Relaxed structures: In3AlAs2Sb2

In In3AlAs2Sb2, one Sb atom in 8 (site 3 of 4) was replaced by Sn or Te. All runs used one cell of 32 atoms, in which the atoms and the lattice relaxed.

In3AlAs2Sb2 (started in Cm), relaxed in HSE06:
32
Lattice="0.0009 8.8127 0.0007 0.6814 -4.4068 -7.5966 -14.4259 -2.2046 0.0206" pbc="T T T"
In -10.966 -2.205 -7.401
In -10.966 2.201 -7.4
Sb -2.988 -2.204 -6.78
Sb -2.988 2.202 -6.779
In -0.178 -2.204 -6.442
In -0.178 2.203 -6.441
Sb -6.821 -0.001 -5.622
Sb -6.82 4.406 -5.622
In -4.031 -0.001 -5.457
In -4.031 4.405 -5.457
Sb -10.313 -2.205 -4.674
Sb -10.312 2.202 -4.673
Al -7.674 -2.204 -4.36
Al -7.673 2.202 -4.359
As 0.292 -2.203 -3.793
As 0.292 2.203 -3.793
In -11.511 -0.002 -3.476
In -11.511 4.405 -3.476
Sb -3.453 -0.001 -2.736
Sb -3.452 4.406 -2.736
In -0.622 0 -2.566
In -0.622 4.406 -2.566
As -7.018 -2.204 -1.955
As -7.017 2.202 -1.954
Al -4.535 2.203 -1.692
Al -4.534 6.609 -1.692
As -10.723 -0.001 -0.967
As -10.723 4.405 -0.966
In -8.073 -0.001 -0.816
In -8.073 4.406 -0.816
As -14.294 2.202 0.019
As -14.293 6.608 0.019

Sn substituting for Sb (site 3 of 4) in In3AlAs2Sb2 (Cm), 1 in 8, relaxed in r2SCAN:
32
Lattice="0.0002 8.7286 0.0001 0.7024 -4.3644 -7.6326 -14.524 -2.1825 0.0512" pbc="T T T"
In -11.007 -2.181 -7.42
In -11.02 2.18 -7.37
Sb -2.946 -2.182 -6.81
Sb -2.987 2.182 -6.814
In -0.135 -2.187 -6.472
In -0.164 2.186 -6.477
Sb -6.842 -0.003 -5.645
Sb -6.84 4.367 -5.644
In -4.054 -0.012 -5.473
In -4.05 4.376 -5.47
Sb -10.385 -2.182 -4.663
Sn -10.287 2.181 -4.691
Al -7.726 -2.182 -4.357
Al -7.681 2.182 -4.328
As 0.281 -2.174 -3.811
As 0.27 2.173 -3.816
In -11.637 0.07 -3.475
In -11.629 4.295 -3.47
Sb -3.485 -0.003 -2.745
Sb -3.473 4.367 -2.743
In -0.654 -0.001 -2.562
In -0.635 4.366 -2.569
As -7.069 -2.183 -1.954
As -7.03 2.183 -1.927
Al -4.563 2.183 -1.668
Al -4.59 6.545 -1.684
As -10.801 -0.01 -0.972
As -10.796 4.374 -0.97
In -8.146 0.004 -0.806
In -8.144 4.36 -0.806
As -14.368 2.185 0.042
As -14.373 6.542 0.032

Sn substituting for Sb (site 3 of 4) in In3AlAs2Sb2 (Cm), 1 in 8, relaxed in PBEsol:
32
Lattice="0.0003 8.6868 0.0004 0.7005 -4.3438 -7.609 -14.4674 -2.1721 0.0526" pbc="T T T"
In -10.96 -2.171 -7.393
In -10.975 2.169 -7.35
Sb -2.923 -2.172 -6.787
Sb -2.968 2.171 -6.792
In -0.157 2.174 -6.455
In -0.123 -2.176 -6.449
Sb -6.817 -0.002 -5.633
Sb -6.814 4.347 -5.632
In -4.039 -0.013 -5.453
In -4.035 4.356 -5.449
Sn -10.243 2.171 -4.681
Sb -10.349 -2.171 -4.646
Al -7.697 -2.172 -4.342
Al -7.642 2.172 -4.308
As 0.274 -2.163 -3.8
As 0.263 2.163 -3.806
In -11.598 0.073 -3.469
In -11.589 4.27 -3.463
Sb -3.468 -0.003 -2.737
Sb -3.454 4.346 -2.734
In -0.647 -0.001 -2.551
In -0.627 4.344 -2.557
As -7.049 -2.172 -1.941
As -7.009 2.172 -1.909
Al -4.545 2.173 -1.658
Al -4.576 6.513 -1.675
As -10.764 -0.011 -0.974
As -10.758 4.353 -0.971
In -8.121 0.003 -0.803
In -8.118 4.34 -0.803
As -14.308 2.175 0.045
As -14.315 6.51 0.035

Sn substituting for Sb (site 3 of 4) in In3AlAs2Sb2 (Cm), 1 in 8, relaxed in HSE06:
32
Lattice="0.0022 8.7295 0.0079 0.7008 -4.3715 -7.6261 -14.5234 -2.1859 0.0479" pbc="T T T"
In -11.02 -2.19 -7.412
In -11.031 2.167 -7.354
Sb -2.957 -2.189 -6.795
Sb -2.996 2.174 -6.798
In -0.151 -2.193 -6.468
In -0.179 2.18 -6.472
Sb -6.834 -0.009 -5.643
Sb -6.832 4.362 -5.639
In -4.048 -0.019 -5.467
In -4.043 4.368 -5.462
Sb -10.378 -2.189 -4.663
Sn -10.279 2.178 -4.683
Al -7.717 -2.188 -4.366
Al -7.669 2.176 -4.332
As 0.28 -2.176 -3.811
As 0.269 2.173 -3.813
In -11.644 0.049 -3.451
In -11.633 4.293 -3.441
Sb -3.485 -0.004 -2.742
Sb -3.471 4.364 -2.736
In -0.659 -0.004 -2.562
In -0.64 4.364 -2.564
As -7.066 -2.186 -1.957
As -7.026 2.18 -1.927
Al -4.552 2.181 -1.665
Al -4.578 6.543 -1.678
As -10.795 -0.01 -0.959
As -10.79 4.373 -0.953
In -8.136 0.001 -0.81
In -8.135 4.358 -0.805
As -14.376 2.183 0.042
As -14.38 6.541 0.035

Te substituting for Sb (site 3 of 4) in In3AlAs2Sb2 (Cm), 1 in 8, relaxed in r2SCAN:
32
Lattice="-0.0002 8.8776 0 0.6938 -4.4389 -7.6499 -14.4132 -2.219 0.0443" pbc="T T T"
As -13.619 -2.221 -7.598
As -13.605 2.221 -7.587
In -10.962 2.221 -7.56
In -10.984 -2.221 -7.447
Sb -3.004 -2.221 -6.825
Sb -2.981 2.222 -6.824
In -0.177 -2.215 -6.487
In -0.16 2.215 -6.484
Sb -6.832 4.444 -5.65
Sb -6.827 -0.005 -5.649
In -4.016 0.008 -5.486
In -4.023 4.432 -5.486
Sb -10.275 -2.219 -4.713
Te -10.314 2.22 -4.686
Al -7.633 -2.219 -4.357
Al -7.602 2.219 -4.378
As 0.27 -2.23 -3.823
As 0.274 2.23 -3.821
In -11.541 -0.091 -3.419
In -11.544 4.531 -3.421
Sb -3.434 0.001 -2.75
Sb -3.445 4.438 -2.751
In -0.595 0.001 -2.571
In -0.611 4.438 -2.565
As -6.988 -2.219 -1.962
As -7.009 2.219 -1.973
Al -4.522 2.219 -1.711
Al -4.509 6.659 -1.702
As -10.682 0.028 -0.938
As -10.684 4.411 -0.938
In -8.013 -0.006 -0.823
In -8.014 4.445 -0.822

Te substituting for Sb (site 3 of 4) in In3AlAs2Sb2 (Cm), 1 in 8, relaxed in PBEsol:
32
Lattice="-0.0004 8.8433 -0.0001 0.6889 -4.4216 -7.6146 -14.3441 -2.2102 0.0411" pbc="T T T"
As -13.557 -2.213 -7.564
As -13.543 2.213 -7.553
In -10.909 2.213 -7.523
In -10.932 -2.212 -7.414
Sb -2.991 -2.212 -6.791
Sb -2.963 2.214 -6.789
In -0.179 -2.207 -6.458
In -0.158 2.206 -6.454
Sb -6.796 -0.005 -5.631
Sb -6.802 4.427 -5.633
In -3.997 0.009 -5.46
In -4.005 4.414 -5.461
Sb -10.223 -2.21 -4.696
Te -10.27 2.212 -4.668
Al -7.568 2.211 -4.363
Al -7.59 -2.211 -4.338
As 0.26 -2.222 -3.807
As 0.265 2.223 -3.804
In -11.487 -0.09 -3.412
In -11.491 4.513 -3.414
Sb -3.412 0.002 -2.738
Sb -3.427 4.42 -2.739
In -0.586 0.001 -2.558
In -0.608 4.421 -2.552
As -6.981 2.21 -1.958
As -6.957 -2.21 -1.945
Al -4.5 2.21 -1.704
Al -4.483 6.634 -1.694
As -10.631 0.029 -0.937
As -10.634 4.393 -0.937
In -7.977 -0.006 -0.823
In -7.977 4.427 -0.822

Te substituting for Sb (site 3 of 4) in In3AlAs2Sb2 (Cm), 1 in 8, relaxed in HSE06:
32
Lattice="0.0126 8.8541 -0.0115 0.6866 -4.4161 -7.6297 -14.4725 -2.2341 0.0407" pbc="T T T"
As -13.681 -2.227 -7.588
As -13.668 2.204 -7.584
In -11.027 2.214 -7.55
In -11.045 -2.215 -7.436
Sb -3.021 -2.217 -6.806
Sb -2.996 2.213 -6.811
In -0.194 -2.196 -6.47
In -0.174 2.22 -6.474
Sb -6.844 4.426 -5.651
Sb -6.849 -0.013 -5.644
In -4.041 0.006 -5.477
In -4.038 4.422 -5.482
Sb -10.314 -2.223 -4.709
Te -10.335 2.203 -4.688
Al -7.671 -2.218 -4.352
Al -7.625 2.208 -4.375
As 0.289 2.228 -3.817
As 0.293 6.633 -3.825
In -11.582 -0.094 -3.423
In -11.578 4.508 -3.431
Sb -3.449 4.419 -2.754
Sb -3.447 -0.007 -2.749
In -0.605 0.007 -2.573
In -0.612 4.433 -2.571
As -7.015 -2.22 -1.955
As -7.027 2.206 -1.965
Al -4.532 2.207 -1.709
Al -4.515 6.636 -1.707
As -10.721 0.011 -0.941
As -10.719 4.388 -0.947
In -8.053 -0.012 -0.824
In -8.048 4.43 -0.829
